Relaxed structures: In3GaP2As2

In In3GaP2As2, one As atom in 12 (site 3 of 4) was replaced by Ge or Sb. All runs used one cell of 48 atoms, in which the atoms and the lattice relaxed.

In3GaP2As2 (R3m), relaxed in r2SCANh:
{"group": "R3m", "cell": {"a": 4.158, "c": 81.76}, "sites": [["As", "3a", 0, 0, 0.0001], ["As", "3a", 0, 0, 0.2479], ["As", "3a", 0, 0, 0.3775], ["As", "3a", 0, 0, 0.75], ["Ga", "3a", 0, 0, 0.7202], ["Ga", "3a", 0, 0, 0.8432], ["In", "3a", 0, 0, 0.0952], ["In", "3a", 0, 0, 0.2158], ["In", "3a", 0, 0, 0.3453], ["In", "3a", 0, 0, 0.4701], ["In", "3a", 0, 0, 0.593], ["In", "3a", 0, 0, 0.968], ["P", "3a", 0, 0, 0.1263], ["P", "3a", 0, 0, 0.5014], ["P", "3a", 0, 0, 0.6242], ["P", "3a", 0, 0, 0.872]]}

Ge substituting for As (site 3 of 4) in In3GaP2As2 (R3m), 1 in 12, relaxed in r2SCAN:
48
Lattice="6.2421 3.6039 0.0002 6.2424 -3.6044 0.0001 -2.0813 -1.2016 -27.4117" pbc="T T T"
In 4.151 -2.398 -26.444
In 2.088 1.206 -26.444
In 6.241 1.19 -26.444
As 4.156 -2.401 -23.803
As 2.084 1.203 -23.803
As 6.241 1.195 -23.803
Ga -0.001 -0.001 -23.02
Ga 4.16 -0.001 -23.024
Ga 8.322 -0.001 -23.024
Ge 0 0 -20.61
As 4.161 0 -20.556
As 8.322 -0.001 -20.555
In 2.042 -1.18 -19.555
In 6.241 -1.246 -19.555
In 4.199 2.424 -19.555
P 2.091 -1.208 -17.006
P 6.242 -1.189 -17.006
P 4.151 2.397 -17.006
In 4.17 -2.408 -16.137
In 2.072 1.196 -16.137
In 6.242 1.211 -16.136
P 4.164 -2.404 -13.57
P 2.079 1.2 -13.57
P 6.243 1.204 -13.57
Ga 0.001 0 -12.88
Ga 4.162 0 -12.885
Ga 8.323 0 -12.885
P 0.001 0 -10.518
P 4.162 0 -10.522
P 8.323 0 -10.522
In 2.082 -1.202 -9.665
In 6.242 -1.201 -9.665
In 4.161 2.403 -9.665
As 2.081 -1.202 -7.035
As 6.242 -1.201 -7.035
As 4.162 2.403 -7.035
In 4.162 -2.403 -6.057
In 2.081 1.201 -6.061
In 6.242 1.201 -6.057
P 4.161 -2.403 -3.507
P 2.08 1.201 -3.513
P 6.242 1.201 -3.507
In 0.001 0.001 -2.644
In 4.159 0.001 -2.644
In 8.322 -0.002 -2.644
As 0.006 0.004 -0.013
As 4.154 0.003 -0.014
As 8.322 -0.008 -0.013

Ge substituting for As (site 3 of 4) in In3GaP2As2 (R3m), 1 in 12, relaxed in PBEsol (doubtful: it relaxed to a cell whose proportions differ from the given one's by over 8%):
48
Lattice="6.218 3.5899 0.0002 6.2184 -3.5907 0.0001 -2.0735 -1.1971 -27.3052" pbc="T T T"
In 4.133 -2.389 -26.338
In 2.081 1.201 -26.338
In 6.216 1.183 -26.338
As 4.14 -2.392 -23.708
As 2.075 1.198 -23.708
As 6.216 1.191 -23.708
Ga -0.002 -0.001 -22.936
Ga 4.144 -0.001 -22.932
Ga 8.289 -0.002 -22.932
Ge -0.001 0 -20.527
As 4.145 -0.001 -20.468
As 8.29 -0.001 -20.468
In 2.033 -1.175 -19.47
In 6.217 -1.242 -19.47
In 4.183 2.415 -19.47
P 2.084 -1.203 -16.933
P 6.218 -1.184 -16.933
P 4.134 2.387 -16.933
In 4.155 -2.399 -16.069
In 2.063 1.191 -16.069
In 6.218 1.207 -16.069
P 4.149 -2.395 -13.513
P 2.071 1.196 -13.514
P 6.219 1.199 -13.513
Ga 0.001 0.001 -12.839
Ga 4.146 0 -12.845
Ga 8.292 0 -12.844
P 0.001 0.001 -10.48
P 4.146 0 -10.485
P 8.292 0 -10.485
In 2.074 -1.198 -9.634
In 6.218 -1.196 -9.634
In 4.146 2.393 -9.634
As 2.073 -1.198 -7.012
As 6.217 -1.196 -7.012
As 4.146 2.394 -7.012
In 4.146 -2.394 -6.033
In 2.073 1.197 -6.039
In 6.218 1.197 -6.033
P 4.145 -2.394 -3.495
P 2.072 1.196 -3.502
P 6.218 1.196 -3.495
In 0.001 0.001 -2.638
In 4.143 0 -2.638
In 8.29 -0.003 -2.638
As 0.007 0.004 -0.018
As 4.137 0.004 -0.018
As 8.29 -0.01 -0.018

Ge substituting for As (site 3 of 4) in In3GaP2As2 (R3m), 1 in 12, relaxed in HSE06:
48
Lattice="6.2422 3.6039 0 6.2422 -3.604 0 -2.0809 -1.2014 -27.4335" pbc="T T T"
In 4.152 -2.398 -26.477
In 2.089 1.206 -26.477
In 6.242 1.191 -26.477
As 4.156 -2.4 -23.835
As 2.085 1.204 -23.835
As 6.242 1.195 -23.835
Ga 0 0 -23.053
Ga 4.161 0 -23.052
Ga 8.323 0 -23.052
Ge 0 0 -20.629
As 4.161 0 -20.57
As 8.323 0 -20.57
In 2.045 -1.181 -19.557
In 6.242 -1.242 -19.557
In 4.197 2.423 -19.557
P 2.091 -1.207 -17.01
P 6.242 -1.19 -17.01
P 4.152 2.397 -17.01
In 4.169 -2.407 -16.145
In 2.073 1.197 -16.145
In 6.242 1.211 -16.145
P 4.163 -2.404 -13.581
P 2.079 1.2 -13.582
P 6.242 1.204 -13.581
Ga 0 0 -12.885
Ga 4.161 0 -12.89
Ga 8.323 0 -12.89
P 0 0 -10.517
P 4.161 0 -10.521
P 8.323 0 -10.521
In 2.081 -1.202 -9.667
In 6.242 -1.2 -9.667
In 4.161 2.403 -9.667
As 2.081 -1.202 -7.036
As 6.241 -1.201 -7.036
As 4.162 2.403 -7.036
In 4.162 -2.403 -6.06
In 2.081 1.201 -6.065
In 6.242 1.201 -6.06
P 4.161 -2.403 -3.512
P 2.081 1.201 -3.517
P 6.242 1.201 -3.512
In 0.001 0.001 -2.653
In 4.16 0.001 -2.653
In 8.323 -0.002 -2.653
As 0.007 0.004 -0.021
As 4.155 0.004 -0.021
As 8.323 -0.008 -0.021

Sb substituting for As (site 3 of 4) in In3GaP2As2 (R3m), 1 in 12, relaxed in r2SCAN:
48
Lattice="6.2721 3.6212 0.0001 6.2722 -3.6213 0.0001 -2.0912 -1.2074 -27.4127" pbc="T T T"
In 4.167 -2.407 -26.475
In 2.103 1.214 -26.475
In 6.272 1.191 -26.475
As 4.168 -2.407 -23.829
As 2.103 1.214 -23.829
As 6.272 1.192 -23.829
Ga 0 0 -23.145
Ga 4.181 0 -23.036
Ga 8.362 0 -23.036
As 4.181 0 -20.571
As 8.363 0 -20.571
Sb 0 0 -20.545
In 2.192 -1.266 -19.521
In 6.272 -1.09 -19.521
In 4.079 2.355 -19.521
P 2.105 -1.216 -16.975
P 6.272 -1.19 -16.975
P 4.167 2.406 -16.975
In 4.188 -2.418 -16.119
In 2.084 1.203 -16.119
In 6.272 1.214 -16.119
P 4.187 -2.417 -13.553
P 2.085 1.204 -13.553
P 6.272 1.213 -13.553
Ga 0 0 -12.863
Ga 4.181 0 -12.873
Ga 8.363 0 -12.873
P 0 0 -10.503
P 4.181 0 -10.511
P 8.363 0 -10.511
In 2.092 -1.208 -9.662
In 6.272 -1.206 -9.662
In 4.181 2.414 -9.662
As 2.091 -1.208 -7.03
As 6.271 -1.206 -7.03
As 4.182 2.414 -7.03
In 4.182 -2.414 -6.065
In 2.09 1.207 -6.07
In 6.272 1.207 -6.065
P 4.182 -2.414 -3.512
P 2.09 1.207 -3.52
P 6.272 1.207 -3.512
In 0.002 0.001 -2.661
In 4.179 0.001 -2.662
In 8.363 -0.003 -2.662
As 0.009 0.005 -0.028
As 4.172 0.005 -0.028
As 8.363 -0.011 -0.028

Sb substituting for As (site 3 of 4) in In3GaP2As2 (R3m), 1 in 12, relaxed in PBEsol (doubtful: it relaxed to a cell whose proportions differ from the given one's by over 8%):
48
Lattice="6.2474 3.6069 0.0002 6.2474 -3.607 0.0001 -2.0833 -1.2028 -27.3312" pbc="T T T"
In 4.149 -2.397 -26.399
In 2.096 1.21 -26.399
In 6.246 1.185 -26.399
As 4.151 -2.397 -23.762
As 2.095 1.21 -23.762
As 6.246 1.186 -23.762
Ga -0.001 -0.001 -23.089
Ga 4.164 -0.001 -22.975
Ga 8.329 -0.001 -22.975
Sb -0.001 0 -20.49
As 4.164 0 -20.508
As 8.329 0 -20.508
In 2.182 -1.261 -19.443
In 6.247 -1.087 -19.443
In 4.064 2.346 -19.443
P 2.095 -1.21 -16.913
P 6.247 -1.187 -16.913
P 4.151 2.397 -16.913
In 4.171 -2.409 -16.058
In 2.076 1.198 -16.058
In 6.247 1.209 -16.058
P 4.17 -2.408 -13.506
P 2.077 1.199 -13.506
P 6.247 1.208 -13.506
Ga 0 0 -12.831
Ga 4.165 0 -12.841
Ga 8.33 0 -12.841
P 0 0 -10.473
P 4.165 0 -10.481
P 8.33 0 -10.481
In 2.084 -1.204 -9.637
In 6.247 -1.201 -9.637
In 4.164 2.404 -9.637
As 2.083 -1.204 -7.013
As 6.246 -1.201 -7.013
As 4.166 2.405 -7.013
In 2.082 1.202 -6.054
In 4.165 -2.405 -6.047
In 6.247 1.203 -6.047
P 4.165 -2.405 -3.504
P 2.082 1.202 -3.513
P 6.247 1.202 -3.504
In 0.002 0.001 -2.661
In 4.162 0.001 -2.662
In 8.33 -0.003 -2.662
As 0.01 0.006 -0.034
As 4.154 0.006 -0.035
As 8.329 -0.013 -0.035

Sb substituting for As (site 3 of 4) in In3GaP2As2 (R3m), 1 in 12, relaxed in r2SCANh:
48
Lattice="6.2553 3.6115 0 6.2554 -3.6116 0 -2.0852 -1.2039 -27.3508" pbc="T T T"
In 4.157 -2.4 -26.416
In 2.098 1.211 -26.417
In 6.255 1.189 -26.416
As 4.157 -2.4 -23.778
As 2.098 1.211 -23.778
As 6.255 1.189 -23.778
Ga 0 0 -23.094
Ga 4.17 0 -22.985
Ga 8.34 0 -22.985
Sb 0 0 -20.5
As 4.17 0 -20.524
As 8.34 0 -20.524
In 2.186 -1.262 -19.479
In 6.255 -1.088 -19.479
In 4.069 2.349 -19.479
P 2.1 -1.212 -16.938
P 6.255 -1.187 -16.938
P 4.156 2.399 -16.938
In 4.177 -2.412 -16.085
In 2.078 1.2 -16.085
In 6.255 1.211 -16.085
P 4.175 -2.411 -13.525
P 2.08 1.201 -13.525
P 6.255 1.21 -13.525
Ga 0 0 -12.833
Ga 4.17 0 -12.843
Ga 8.34 0 -12.843
P 0 0 -10.476
P 4.17 0 -10.484
P 8.34 0 -10.484
In 2.086 -1.205 -9.637
In 6.255 -1.202 -9.637
In 4.17 2.407 -9.637
As 2.086 -1.205 -7.012
As 6.254 -1.203 -7.012
As 4.171 2.408 -7.012
In 2.085 1.204 -6.055
In 4.171 -2.408 -6.05
In 6.255 1.204 -6.05
P 4.17 -2.408 -3.503
P 2.085 1.204 -3.51
P 6.255 1.204 -3.503
In 0.002 0.001 -2.654
In 4.168 0.001 -2.655
In 8.34 -0.002 -2.655
As 0.009 0.005 -0.027
As 4.161 0.005 -0.028
As 8.34 -0.011 -0.028

Sb substituting for As (site 3 of 4) in In3GaP2As2 (R3m), 1 in 12, relaxed in HSE06:
48
Lattice="6.2724 3.6214 0.0001 6.2724 -3.6215 0 -2.091 -1.2072 -27.4145" pbc="T T T"
In 4.168 -2.407 -26.482
In 2.103 1.214 -26.482
In 6.272 1.192 -26.482
As 4.169 -2.407 -23.836
As 2.103 1.214 -23.836
As 6.272 1.192 -23.836
Ga 0 0 -23.147
Ga 4.181 0 -23.038
Ga 8.363 0 -23.037
As 4.181 0 -20.564
As 8.363 0 -20.564
Sb 0 0 -20.543
In 2.19 -1.264 -19.52
In 6.272 -1.093 -19.52
In 4.082 2.357 -19.52
P 2.105 -1.215 -16.975
P 6.272 -1.191 -16.975
P 4.168 2.406 -16.974
In 4.187 -2.418 -16.123
In 2.085 1.204 -16.123
In 6.272 1.214 -16.123
P 4.186 -2.417 -13.559
P 2.086 1.204 -13.56
P 6.272 1.213 -13.559
Ga 0 0 -12.865
Ga 4.181 0 -12.874
Ga 8.363 0 -12.874
P 0 0 -10.497
P 4.181 0 -10.504
P 8.363 0 -10.504
In 2.092 -1.208 -9.66
In 6.272 -1.206 -9.66
In 4.181 2.414 -9.66
As 2.091 -1.208 -7.027
As 6.272 -1.206 -7.027
As 4.182 2.414 -7.027
In 4.182 -2.414 -6.064
In 2.09 1.207 -6.069
In 6.272 1.207 -6.064
P 4.182 -2.414 -3.512
P 2.091 1.207 -3.519
P 6.272 1.207 -3.512
In 0.002 0.001 -2.665
In 4.18 0.001 -2.665
In 8.363 -0.002 -2.665
As 0.009 0.005 -0.03
As 4.172 0.005 -0.031
As 8.363 -0.011 -0.031
